Crystal record: Co7Ni2 (P-31m)

The starting structure is a calculated one from the Alexandria database (agm005532321).

How was it computed?
Our DFT code relaxed the cell in r2SCAN, with our DFT code's soft PAW datasets, plane waves to 500 eV, Gaussian smearing of 0.1 eV. A copy was also relaxed with the hybrid HSE06 (our DFT code) and PBEsol (our DFT code).

Computing times, on virtual CPUs of a shared AMD EPYC server
Method | k-points | One run
r2SCAN (our DFT code) | 9×9×6 | 2.3 min on 1 CPU
PBEsol (our DFT code) | 9×9×6 | 73 s on 1 CPU
v2-sregTM (VASP) | 9×9×6 | not given
r2SCAN+rVV10 (our DFT code) | 9×9×6 | 84 s on 1 CPU
HSE06 (our DFT code) | 9×9×6 | 2.2 min on 16 CPUs
HISS (our DFT code) | 9×9×6 | 87 s on 16 CPUs
PBEsol+DMFT (w2dynamics) | 10×10×6 | not given
One run is the wall time to compute the 9-atom cell from scratch, at fixed geometry with those k-points, plus any analysis of its bands, orbitals and charges, which differs between methods. DMFT's k-points and times are for primitive cells, which can have fewer atoms, and one run covers its bands and all the iterations of its loop.

r2SCAN tends to overstate a metal's moments. HSE06 tends to make a metal's bands too wide and its moments too large, so a GGA is often nearer to measurement. Bulk Co7Ni2 was computed with parallel spins. At its relaxed geometry under PBEsol, the lower of two antiparallel starts ends about 50 meV per magnetic atom higher, and no other order was tried.

Where are the atoms?
The crystal is trigonal (P-31m). Its primitive cell in fractional coordinates:
a, b, c = 4.278, 4.278, 6.062 Å; α, β, γ = 90°, 90°, 120°
Co 0 0 0
Co 0.3341 0 0.3345
Co 0.6659 0 0.6655
Co 0 0.3341 0.3345
Co 0 0.6659 0.6655
Co 0.6659 0.6659 0.3345
Co 0.3341 0.3341 0.6655
Ni 0.3333 0.6667 0
Ni 0.6667 0.3333 0

What is known of its stability?
At 0 K, PBEsol finds no imaginary vibration at the zone centre.

What does the calculation predict?
Property | Method and value
Formation energy (eV/atom) | r2SCAN gives −0.011, HSE06 gives −0.165, PBEsol gives 0.007
Spin moment per atom (μB) | r2SCAN gives 1.57, HSE06 gives 1.77, PBEsol gives 1.39
Volume per atom (Å³) | r2SCAN gives 10.67, HSE06 gives 11.62, PBEsol gives 10.40
Bulk modulus (GPa) | r2SCAN gives 218, PBEsol gives 241

It has no band gap in r2SCAN, and the states at the Fermi level are mainly Co d. It has none in HSE06 or HISS either. Local-orbital PBEsol in the program CP2K has no result, as it didn't converge within the allowed steps. Dynamical mean-field theory (PBEsol+DMFT in w2dynamics; U = 7.3 eV and J = 0.88 eV on Co d; U = 8.5 eV and J = 0.93 eV on Ni d) describes the paramagnet at 600 K. Such results depend on U and J. The paramagnet is a Fermi liquid. It has a mass enhancement of 2.3 and unscreened d moments of up to 1.0 μB.